Crystal record: Tl5MnO4 (Pmn21)

The starting structure is that of Na5MnO4 (Pmn21), with Na replaced by Tl.

Method
VASP relaxed the atoms and the lattice in PBE+U, with PBE PAW potentials (O, Mn_pv, Tl_d), a 520 eV cutoff, Gaussian smearing of 0.05 eV, U = 3.9 eV on Mn d and 3×3×3 k-points along the computed cell's own vectors. r2SCAN was run once at that geometry, with no U, from the same starting spins. The spins are collinear and spin–orbit coupling is left out, so no moment has an orbital part. An atom's moment is the part within a sphere round it, so the atoms' moments needn't add up to the cell's. In a test, such moments on V to Ni lay typically 0.2 to 0.4 μB from measured ordered moments. In a test, a search of spin orders like the one below ended with antiparallel spins for three in four known antiferromagnets, and with parallel ones for seven in eight ferromagnets.

Computing times, on virtual CPUs of a shared server
Method | k-points | Work | Runs | Total CPU time
PBE+U (VASP) | 3×3×3 | 1 cell of 20 atoms, relaxed | 5 | 2.1 h
r2SCAN (VASP) | 3×3×3 | 1 cell of 20 atoms, fixed geometry | 1 | 54 min
A total includes any relaxation, mostly from another method's geometry, and further runs for band edges, spin states, other properties or references, whose cells and meshes can differ.

The atoms moved far, or the cell changed much in shape, as it relaxed. So its bonds may not be those of the starting structure. The PBE+U formation energy is against the pure elements, each relaxed by the same method but with no U on Mn. It includes the fitted corrections of Wang et al. (2021) that the Materials Project uses: −0.687 eV for each O and −1.668 eV for each Mn. In a test on known compounds, such values lay typically 0.05 eV per atom from measured enthalpies, and over 0.18 in one case of ten. It doesn't show whether the crystal is stable against other compounds.

Results
Property | Method and value
Net spin moment of the 20-atom cell | PBE+U gives 8.00 μB, r2SCAN gives 8.01 μB
Formation energy | PBE+U gives −1.023 eV/atom
Volume | PBE+U gives 26.15 Å³ per atom

In PBE+U the state given has parallel spins, and a gap at the computed k-points. Its spins started with sizes of 5 μB on Mn. The crystal was first relaxed from a start with parallel spins, and one other pattern of signs was then tried at that geometry. The first state is the one given. The other had antiparallel spins that cancel, and lay within 1 meV per atom of Mn of it, above or below. So small a difference leaves the true order open. The relaxation kept the symmetry of the atoms and their starting spins. Any distortions of under 0.02 Å were then averaged out.

Structure
The crystal is orthorhombic, Pmn21 (No. 31), with a = 9.395 Å, b = 8.232 Å, c = 6.762 Å. These and the sites are of the conventional cell, and the computed one has 20 atoms.

Element | Site | Position | Spin moment in PBE+U (μB) | Spin moment in r2SCAN (μB)
O | 2a | 0, 0.9383, 0.2598 | −0.03 | 0.01
O | 2a | 0, 0.6552, 0.8240 | 0.00 | 0.03
O | 4b | 0.2972, 0.1281, 0.4837 | −0.02 | 0.01
Mn | 2a | 0, 0.8380, 0.0066 | 3.82 | 3.64
Tl | 2a | 0, 0.3814, 0.7212 | 0.00 | 0.00
Tl | 4b | 0.2290, 0.3469, 0.2909 | 0.01 | 0.01
Tl | 4b | 0.2757, 0.1374, 0.8659 | 0.00 | 0.01